Monoclinic SrZn2PbTeSe3 from first principles

SrZn2PbTeSe3 was derived from SrCa2PbTe4 (P2/m) by replacing 75% of the Te by Se in an ordered pattern, then replacing Ca by Zn.

Our DFT code relaxed the cell in HSE06, with our DFT code's soft PAW datasets, plane waves to 420 eV, Gaussian smearing of 0.02 eV, and energies, forces and stresses corrected to twice the k-points along each axis by r2SCAN's change. That geometry also served for G0W0@HSE06 (VASP).

Computing times, on virtual CPUs of a shared AMD EPYC server
Method | k-points | One run
HSE06 (our DFT code) | 2×4×2 | 69 s on 1 CPU
r2SCAN (our DFT code) | 3×6×3 | 58 s on 1 CPU
r2SCAN+rVV10 (VASP) | 3×6×3 | not given
DD-r2SCANH (our DFT code) | 2×3×2 | 74 s on 1 CPU
G0W0@HSE06 (VASP) | 2×3×2 | not given
evGW0@r2SCAN (VASP) | 2×3×2 | not given
One run is the wall time to compute the 8-atom cell from scratch, at fixed geometry with those k-points, plus any analysis of its bands, orbitals and charges, which differs between methods. One run of DD-r2SCANH (our DFT code) leaves out the run for its permittivity. Semilocal runs correct the energies, forces and stresses of HSE06 (our DFT code) for a coarse k-mesh, and a single run's time leaves them out.

An atom moved by 1.1 Å as the cell relaxed, so its bonds may not be those that it was built with. The cell's proportions changed by 41% as it relaxed. The G0W0@HSE06 gap is rough, as its basis and k-mesh aren't fully converged. Spin-orbit coupling is left out of the properties listed below, though the crystal holds Pb and Te. The HSE06 k-mesh is coarse, which can put its gap about 0.05 eV off.

Property | HSE06 | G0W0@HSE06
Band gap (eV) | 1.86 | 2.34
Formation energy (eV/atom) | −0.983 | n/a
Volume per atom (Å³) | 29.14 | n/a

In HSE06 the gap is indirect. The self-consistent evGW0@r2SCAN in the program VASP gives a band gap of 2.29 eV. LDA in the program VASP disagrees on the band gap, giving 1.03 eV. vdW-DF3-opt1 typically makes a semiconductor's gap 1.2 eV too narrow. VdW-DF3-opt1 in the program Quantum ESPRESSO disagrees on the band gap, giving 1.06 eV.

At 0 K, HSE06 finds no imaginary vibration at the zone centre.

The crystal is monoclinic (Pm). Its primitive cell in JSON:
{"lattice_angstrom": [[7.3385, 0.0, 1.2791], [0.0, 4.3061, 0.0], [-1.2411, 0.0, 7.1598]], "species": ["Zn", "Zn", "Sr", "Se", "Se", "Se", "Te", "Pb"], "fractional": [[0.1436, 0.5, 0.5578], [0.5994, 0.0, 0.5664], [0.9662, 0.0, 0.0016], [0.2843, 0.0, 0.6891], [0.6244, 0.0, 0.2325], [0.1308, 0.5, 0.2273], [0.7934, 0.5, 0.6869], [0.458, 0.5, 0.0385]]}